Relaxed structures: VWPd4

In VWPd4, a fraction x of the W atoms was replaced by Mo. Every composition used one cell of 12 atoms with 2 of these sites, and the atoms and the lattice relaxed.

VWPd4 (P4/mmm), relaxed in r2SCAN (VASP):
{"group": "P4/mmm", "cell": {"a": 2.739, "c": 11.752}, "sites": [["Pd", "2g", 0, 0, 0.3339], ["Pd", "2h", 0.5, 0.5, 0.1546], ["V", "1a", 0, 0, 0], ["W", "1d", 0.5, 0.5, 0.5]]}

V2MoWPd8 (I4/mmm), relaxed in PBEsol (VASP):
{"group": "I4/mmm", "cell": {"a": 3.841, "c": 23.264}, "sites": [["Mo", "2b", 0, 0, 0.5], ["Pd", "4e", 0, 0, 0.1724], ["Pd", "4e", 0, 0, 0.3277], ["Pd", "8g", 0, 0.5, 0.0833], ["V", "4d", 0, 0.5, 0.25], ["W", "2a", 0, 0, 0]]}

VMoPd4 (P4/mmm), relaxed in r2SCAN (VASP):
{"group": "P4/mmm", "cell": {"a": 2.73, "c": 11.78}, "sites": [["Mo", "1d", 0.5, 0.5, 0.5], ["Pd", "2g", 0, 0, 0.3338], ["Pd", "2h", 0.5, 0.5, 0.155], ["V", "1a", 0, 0, 0]]}

VMoPd4 (P4/mmm), relaxed in PBEsol (VASP):
{"group": "P4/mmm", "cell": {"a": 2.711, "c": 11.648}, "sites": [["Mo", "1d", 0.5, 0.5, 0.5], ["Pd", "2g", 0, 0, 0.3335], ["Pd", "2h", 0.5, 0.5, 0.1555], ["V", "1a", 0, 0, 0]]}
